Relaxed structures: Sc8BiSb5

In Sc8BiSb5, one Sb atom in 10 (site 1 of 2) was replaced by As, Sn or Pb. All runs used one cell of 28 atoms, in which the atoms and the lattice relaxed.

Sc8BiSb5 (I-4), relaxed in r2SCAN (VASP):
{"group": "I-4", "cell": {"a": 8.745, "c": 8.701}, "sites": [["Bi", "2a", 0, 0, 0], ["Sb", "2c", 0, 0.5, 0.25], ["Sb", "8g", 0.1271, 0.2495, 0.627], ["Sc", "8g", 0.0757, 0.3309, 0.9493], ["Sc", "8g", 0.0758, 0.1759, 0.3042]]}

Sc8BiSb5 (I-4), relaxed in PBEsol (VASP):
{"group": "I-4", "cell": {"a": 8.631, "c": 8.605}, "sites": [["Bi", "2a", 0, 0, 0], ["Sb", "2c", 0, 0.5, 0.25], ["Sb", "8g", 0.1268, 0.2496, 0.6273], ["Sc", "8g", 0.0759, 0.3307, 0.95], ["Sc", "8g", 0.0761, 0.1761, 0.3042]]}

As substituting for Sb (site 1 of 2) in Sc8BiSb5 (I-4), 1 in 10, relaxed in r2SCAN (VASP):
{"group": "P-4", "cell": {"a": 8.678, "c": 8.714}, "sites": [["As", "1c", 0.5, 0.5, 0], ["Bi", "2g", 0, 0.5, 0.2465], ["Sb", "1b", 0, 0, 0.5], ["Sb", "4h", 0.1242, 0.7481, 0.877], ["Sb", "4h", 0.2493, 0.3756, 0.6198], ["Sc", "4h", 0.0771, 0.8302, 0.1991], ["Sc", "4h", 0.0776, 0.6768, 0.5522], ["Sc", "4h", 0.1934, 0.4273, 0.9471], ["Sc", "4h", 0.3322, 0.4264, 0.2926]]}

As substituting for Sb (site 1 of 2) in Sc8BiSb5 (I-4), 1 in 10, relaxed in PBEsol (VASP):
{"group": "P-4", "cell": {"a": 8.573, "c": 8.602}, "sites": [["As", "1c", 0.5, 0.5, 0], ["Bi", "2g", 0, 0.5, 0.2464], ["Sb", "1b", 0, 0, 0.5], ["Sb", "4h", 0.1233, 0.7478, 0.8775], ["Sb", "4h", 0.2496, 0.3751, 0.6191], ["Sc", "4h", 0.0766, 0.8304, 0.1999], ["Sc", "4h", 0.0776, 0.6766, 0.5525], ["Sc", "4h", 0.1925, 0.4265, 0.9465], ["Sc", "4h", 0.333, 0.426, 0.2915]]}

Sn substituting for Sb (site 1 of 2) in Sc8BiSb5 (I-4), 1 in 10, relaxed in r2SCAN (VASP):
{"group": "P-4", "cell": {"a": 8.754, "c": 8.697}, "sites": [["Bi", "2g", 0, 0.5, 0.2501], ["Sb", "1b", 0, 0, 0.5], ["Sb", "4h", 0.1269, 0.7491, 0.8772], ["Sb", "4h", 0.2492, 0.3724, 0.6228], ["Sc", "4h", 0.0744, 0.8312, 0.1994], ["Sc", "4h", 0.0759, 0.676, 0.5541], ["Sc", "4h", 0.1763, 0.4243, 0.9455], ["Sc", "4h", 0.3316, 0.4244, 0.301], ["Sn", "1c", 0.5, 0.5, 0]]}

Sn substituting for Sb (site 1 of 2) in Sc8BiSb5 (I-4), 1 in 10, relaxed in PBEsol (VASP):
{"group": "P-4", "cell": {"a": 8.638, "c": 8.604}, "sites": [["Bi", "2g", 0, 0.5, 0.2502], ["Sb", "1b", 0, 0, 0.5], ["Sb", "4h", 0.1269, 0.7493, 0.8775], ["Sb", "4h", 0.2494, 0.3728, 0.6228], ["Sc", "4h", 0.075, 0.831, 0.2003], ["Sc", "4h", 0.0763, 0.6762, 0.5541], ["Sc", "4h", 0.1757, 0.4237, 0.9456], ["Sc", "4h", 0.3312, 0.4239, 0.3006], ["Sn", "1c", 0.5, 0.5, 0]]}

Pb substituting for Sb (site 1 of 2) in Sc8BiSb5 (I-4), 1 in 10, relaxed in r2SCAN (VASP):
{"group": "P-4", "cell": {"a": 8.767, "c": 8.698}, "sites": [["Bi", "2g", 0, 0.5, 0.251], ["Pb", "1c", 0.5, 0.5, 0], ["Sb", "1b", 0, 0, 0.5], ["Sb", "4h", 0.1279, 0.7494, 0.8771], ["Sb", "4h", 0.2492, 0.3721, 0.6241], ["Sc", "4h", 0.0744, 0.8313, 0.1994], ["Sc", "4h", 0.0756, 0.6758, 0.5546], ["Sc", "4h", 0.1728, 0.4237, 0.9455], ["Sc", "4h", 0.331, 0.424, 0.3041]]}

Pb substituting for Sb (site 1 of 2) in Sc8BiSb5 (I-4), 1 in 10, relaxed in PBEsol (VASP):
{"group": "P-4", "cell": {"a": 8.649, "c": 8.609}, "sites": [["Bi", "2g", 0, 0.5, 0.251], ["Pb", "1c", 0.5, 0.5, 0], ["Sb", "1b", 0, 0, 0.5], ["Sb", "4h", 0.1279, 0.7495, 0.8774], ["Sb", "4h", 0.2494, 0.3726, 0.6242], ["Sc", "4h", 0.0749, 0.831, 0.2003], ["Sc", "4h", 0.0759, 0.6761, 0.5544], ["Sc", "4h", 0.1722, 0.423, 0.9457], ["Sc", "4h", 0.3303, 0.4233, 0.3037]]}
